Relaxed structures from a DFT study of interstitial W in InSe (R3m)

They can include metastable forms and reference structures, such as a clean host or a free molecule. Learned potentials proposed many of the starting structures, and made any amorphous part.

A periodic cell (In24Se24W, charge +1, atomic moments summing to 1 μB), relaxed in r2SCAN+rVV10:
49
Lattice="-8.0384 2.3205 -8.4174 -2.0096 -8.1217 -8.4174 -10.048 1.1602 8.4174" pbc="T T T"
In -10.035 -5.781 -14.016
Se -10.02 -3.33 -12.654
W -10.039 -1.076 -10.91
Se -12.16 -2.359 -9.983
Se -8.009 -2.312 -9.936
Se -10.065 -5.856 -9.733
Se -6.05 -5.809 -9.712
In -16.053 -4.634 -8.462
In -12.029 -4.608 -8.494
In -8.091 -4.611 -8.513
In -6.088 -1.151 -8.419
In -10.084 -1.161 -8.234
In -3.998 -4.726 -5.718
In -16.069 -4.649 -5.688
In -12.057 -4.615 -5.689
In -8.059 -4.611 -5.71
In -14.05 -1.17 -5.667
In -5.975 -1.166 -5.574
In -10.023 -1.149 -5.441
Se -6.053 -5.813 -4.47
Se -14.053 -5.814 -4.433
Se -10.048 -5.766 -4.376
Se -16.064 -2.33 -4.415
Se -14.065 1.14 -4.362
Se -6.007 1.184 -4.361
Se -3.835 -2.492 -4.301
Se -7.991 -2.357 -4.315
Se -12.079 -2.336 -4.329
Se -10.052 1.219 -4.316
Se -1.978 -1.04 -1.522
Se -12.064 -4.666 -1.335
Se -8.003 -4.637 -1.313
Se -14.128 -1.155 -1.314
Se -10.055 -1.184 -1.313
Se -6.089 -1.141 -1.283
Se -16.06 2.329 -1.286
Se -12.041 2.336 -1.324
In -14.06 -3.482 -0.079
In -10.051 -3.52 -0.079
In -12.089 -0.005 -0.106
In -4.03 -0.04 -0.067
In -5.988 -3.468 -0.049
In -8.108 -0.022 0.029
In -10.04 -3.534 2.706
In -12.085 0.013 2.675
In -4.029 -0.035 2.733
In -8.045 0.012 2.861
Se -10.202 -1.256 4.088
In -10.037 1.153 8.396
